Relaxed structures: BaCoO3

One point defect at a time was put into BaCoO3: Co vacancy (site 2 of 2); Ba vacancy (19-fold site); O interstitial. The perfect cell has 30 atoms. Its lattice was held, and the atoms relaxed.

BaCoO3 (R-3m), spin-polarized, relaxed in r2SCAN:
{"group": "R-3m", "cell": {"a": 5.611, "c": 20.701}, "sites": [["Ba", "3a", 0, 0, 0], ["Ba", "6c", 0, 0, 0.2211], ["Co", "3b", 0, 0, 0.5], ["Co", "6c", 0, 0, 0.3818], ["O", "9e", 0, 0.5, 0], ["O", "18h", 0.0439, 0.5219, 0.2254]]}

A neutral Co vacancy (site 2 of 2) in BaCoO3 (R-3m), 30-atom cell, spin-polarized, relaxed in r2SCAN:
29
Lattice="-2.8055 4.8594 0 2.8055 4.8594 0 2.8055 1.6198 -13.8008" pbc="T T T"
Co 2.806 4.859 -12.823
O 2.806 3.45 -11.602
O 1.585 5.564 -11.602
O 4.026 5.564 -11.602
Ba 2.806 8.099 -11.443
Co 2.806 4.859 -10.378
O 1.576 4.15 -9.221
O 2.806 6.279 -9.221
O 1.229 9.009 -9.221
Ba 0 6.479 -9.145
Co 2.806 4.859 -7.859
O 2.806 3.37 -6.997
O 1.515 5.604 -6.997
O 4.096 5.604 -6.997
Ba 0 3.24 -6.747
Ba 2.806 4.859 -4.557
O 1.491 2.379 -4.453
O 0 4.961 -4.453
O 1.314 7.238 -4.453
Co 0 6.479 -3.638
Ba 0 3.24 -2.297
O -1.206 5.783 -2.239
O 1.206 5.783 -2.239
O 0 7.872 -2.239
Co 0 6.479 -1.051
O -1.392 2.436 -0.015
O 1.392 2.436 -0.015
O 0 4.847 -0.015
Ba 2.806 4.859 -0.01

A neutral Co vacancy (site 2 of 2) in BaCoO3 (R-3m), 30-atom cell, spin-polarized, relaxed in PBEsol:
29
Lattice="-2.7806 4.8161 0 2.7806 4.8161 0 2.7806 1.6054 -13.72" pbc="T T T"
Co 2.781 4.816 -12.741
O 2.781 3.402 -11.543
O 1.556 5.523 -11.543
O 4.005 5.523 -11.543
Ba 2.781 8.027 -11.372
Co 2.781 4.816 -10.322
O 1.549 4.105 -9.174
O 2.781 6.238 -9.174
O 1.231 8.921 -9.174
Ba 0 6.421 -9.033
Co 2.781 4.816 -7.823
O 2.781 3.326 -6.939
O 1.49 5.561 -6.939
O 4.071 5.561 -6.939
Ba 0 3.211 -6.673
Ba 2.781 4.816 -4.568
O 1.462 2.367 -4.44
O 0 4.899 -4.44
O 1.319 7.183 -4.44
Co 0 6.421 -3.62
Ba 0 3.211 -2.303
O -1.206 5.725 -2.223
O 1.206 5.725 -2.223
O 0 7.814 -2.223
Co 0 6.421 -1.037
O -1.388 2.409 -0.013
O 1.388 2.41 -0.013
O 0 4.813 -0.013
Ba 2.781 4.816 -0.023

A neutral Ba vacancy (19-fold site) in BaCoO3 (R-3m), 30-atom cell, spin-polarized, relaxed in r2SCAN:
29
Lattice="-2.8055 4.8594 0 2.8055 4.8594 0 2.8055 1.6198 -13.8008" pbc="T T T"
O 2.806 6.536 -13.786
O 1.452 8.88 -13.786
O 4.159 8.88 -13.786
Co 2.806 4.859 -13.039
O 2.806 3.415 -11.475
O 1.555 5.581 -11.475
O 4.056 5.581 -11.475
Ba 2.806 8.099 -11.398
Co 2.806 4.859 -10.397
Ba 0 6.479 -9.281
O 1.592 4.159 -9.115
O 2.806 6.26 -9.115
O 1.213 9.018 -9.115
Co 2.806 4.859 -7.882
O 1.405 0.811 -6.911
O 2.806 3.236 -6.911
O 1.4 5.671 -6.911
Ba 0 3.24 -6.83
Co 0 6.479 -5.933
O 1.614 2.308 -4.705
O 0 5.104 -4.705
O 1.191 7.167 -4.705
Ba 2.806 4.859 -4.329
Co 0 6.479 -3.442
O -1.196 5.788 -2.252
O 1.196 5.788 -2.252
O 0 7.861 -2.252
Co 0 6.479 -1.02
Ba 2.806 4.859 -0.223

A neutral Ba vacancy (19-fold site) in BaCoO3 (R-3m), 30-atom cell, spin-polarized, relaxed in PBEsol (doubtful):
29
Lattice="-2.7806 4.8161 0 2.7806 4.8161 0 2.7806 1.6054 -13.72" pbc="T T T"
O 2.781 6.475 -13.637
O 1.437 8.803 -13.637
O 4.124 8.803 -13.637
Co 2.781 4.816 -12.812
O 2.781 3.418 -11.515
O 1.57 5.515 -11.515
O 3.991 5.515 -11.515
Ba 2.781 8.027 -11.419
Co 2.781 4.816 -10.314
Ba 0 6.421 -9.187
O 1.562 4.113 -9.087
O 2.781 6.223 -9.087
O 1.219 8.929 -9.087
Co 2.781 4.816 -7.855
O 2.781 3.207 -6.891
O 1.387 5.62 -6.891
O 4.174 5.62 -6.891
Ba 0 3.211 -6.778
Co 0 6.421 -5.871
O 1.585 2.296 -4.666
O 0 5.041 -4.666
O 1.196 7.112 -4.666
Ba 2.781 4.816 -4.305
Co 0 6.421 -3.406
O -1.203 5.727 -2.218
O 1.203 5.727 -2.218
O 0 7.81 -2.218
Co 0 6.421 -1.031
Ba 2.781 4.816 -0.205

A neutral O interstitial in BaCoO3 (R-3m), 30-atom cell, spin-polarized, relaxed in r2SCAN:
31
Lattice="-2.8055 4.8594 0 2.8055 4.8594 0 2.8055 1.6198 -13.8008" pbc="T T T"
O 3.026 6.61 -13.586
O 1.626 9.034 -13.586
Ba 0.006 6.483 -13.517
Co 2.9 4.914 -12.791
O 2.821 3.469 -11.588
O 1.609 5.568 -11.588
O 4.061 5.584 -11.475
Ba 2.843 8.121 -11.358
Co 2.84 4.879 -10.364
Ba 0.043 6.504 -9.283
O 1.618 4.174 -9.192
O 2.841 6.324 -9.188
O 1.286 9.017 -9.188
Co 2.873 4.898 -8.004
Ba 0.052 3.27 -7.004
O -1.368 5.689 -7.015
O 1.468 5.726 -7.013
O 0.082 8.127 -7.013
Co 0.085 6.528 -6.029
O 1.656 2.366 -4.866
O 0.072 5.111 -4.866
Ba 2.763 4.835 -4.829
O 1.292 7.225 -4.711
Co 0.034 6.499 -3.603
O -1.398 5.672 -2.922
Ba -0.01 3.234 -2.419
O 1.114 5.731 -2.285
O -0.091 7.818 -2.285
O -1.367 5.69 -1.565
Co 0.101 6.538 -0.923
O -1.215 2.538 -0.208

A neutral O interstitial in BaCoO3 (R-3m), 30-atom cell, spin-polarized, relaxed in PBEsol:
31
Lattice="-2.7806 4.8161 0 2.7806 4.8161 0 2.7806 1.6054 -13.72" pbc="T T T"
O 3.04 6.592 -13.497
O 1.667 8.969 -13.497
Ba 0.021 6.434 -13.409
Co 2.868 4.867 -12.724
O 2.804 3.428 -11.523
O 1.59 5.531 -11.523
O 4.05 5.549 -11.412
Ba 2.816 8.047 -11.275
Co 2.8 4.827 -10.314
Ba 0.028 6.437 -9.218
O 1.564 4.114 -9.125
O 2.8 6.262 -9.143
O 1.261 8.926 -9.143
Co 2.817 4.837 -7.958
Ba 0.044 3.236 -6.964
O -1.314 5.663 -7.004
O 1.463 5.679 -6.978
O 0.089 8.06 -6.978
Co 0.065 6.459 -5.988
O 1.62 2.353 -4.829
Ba 2.742 4.794 -4.818
O 0.067 5.043 -4.829
O 1.287 7.165 -4.707
Co 0.023 6.434 -3.578
O -1.419 5.602 -2.896
Ba -0.023 3.197 -2.435
O 1.104 5.687 -2.274
O -0.085 7.745 -2.274
O -1.377 5.626 -1.528
Co 0.099 6.478 -0.892
O -1.144 2.55 -0.216
